Hexagonal TaSrSe2 from first principles

This crystal was modelled from TaPbSe2 (P-6m2) by replacing Pb by Sr.

VASP relaxed the cell in PBEsol, with PBE PAW potentials (Se, Sr_sv, Ta_pv), a 520 eV cutoff, Gaussian smearing of 0.1 eV. A copy was also relaxed with the machine-learned potential PET-OMAD-S.

Computing times, on virtual CPUs of a shared server
Method | k-points | One run
PBEsol (VASP) | 12×12×4 | 80 s on 1 CPU
r2SCAN (VASP) | 12×12×4 | 3.8 min on 1 CPU
PET-OMAD-S | n/a | under 1 s on 1 CPU
One run is the wall time to compute the 4-atom cell from scratch, at fixed geometry with those k-points, plus any analysis of its bands, orbitals and charges, which differs between methods.

A machine-learned potential finds that this structure, once disturbed, distorts and gains at least 205 meV per atom. The plasma energy is the unscreened one, from the bands' slopes on the Fermi surface, which was sampled on a fine grid of its own, and not on the k-mesh. It is not the plasmon's energy, which is shifted by transitions between bands. Among metals that have been measured, Drude fits to optical data mostly come within 10% of such values for simple and noble metals. They are up to about 40% lower for transition metals and their compounds, and lower still for strongly correlated ones. The mean over directions is a root mean square, and can be far from the value in any one direction: here the values in the basal plane and along c differ by a factor of up to 4.6. Spin-orbit coupling can matter with Ta: in tests on metals with 5d elements, it lowered the plasma energy by 5% typically and 17% at most. The product ρλ of resistivity and mean free path follows from the Fermi surface alone, which was sampled on a fine grid of its own, and not on the k-mesh. It assumes one mean free path λ for all electrons, and gives neither ρ nor λ by itself. The smaller it is, the less resistivity a thin film's or wire's surfaces add. As a guide to real films it is rough: among metals that have been measured, fits to resistivity against thickness match it for some, and are larger for most, at times tenfold. The mean over directions is a harmonic one, and can be far from the value in any one direction: here the values in the basal plane and along c differ more than tenfold. Spin-orbit coupling can matter with Ta: in tests on W and Pt, it raised ρλ by 10 to 25%.

Property | Method and value
Formation energy (eV/atom) | PBEsol gives −0.713, PET-OMAD-S gives −0.724
Volume per atom (Å³) | PBEsol gives 25.62, PET-OMAD-S gives 25.55
Drude plasma energy (mean over directions), in eV | PBEsol gives 2.85
Resistivity times mean free path, ρλ (mean over directions), in 10⁻¹⁶ Ω m² | PBEsol gives 23.8

It has no band gap in PBEsol, and the states at the Fermi level are mainly Ta d and Sr d.

At 0 K, PBEsol finds it unstable, with imaginary vibration at the zone centre (down to 46i cm⁻¹).

data_TaSrSe2
_symmetry_space_group_name_H-M 'P-6m2'
_symmetry_Int_Tables_number 187
_cell_length_a 3.579
_cell_length_b 3.579
_cell_length_c 9.239
_cell_angle_alpha 90
_cell_angle_beta 90
_cell_angle_gamma 120
loop_
_atom_site_label
_atom_site_fract_x
_atom_site_fract_y
_atom_site_fract_z
Se1 0.6667 0.3333 0.3269
Ta1 0 0 0.5
Sr1 0.6667 0.3333 0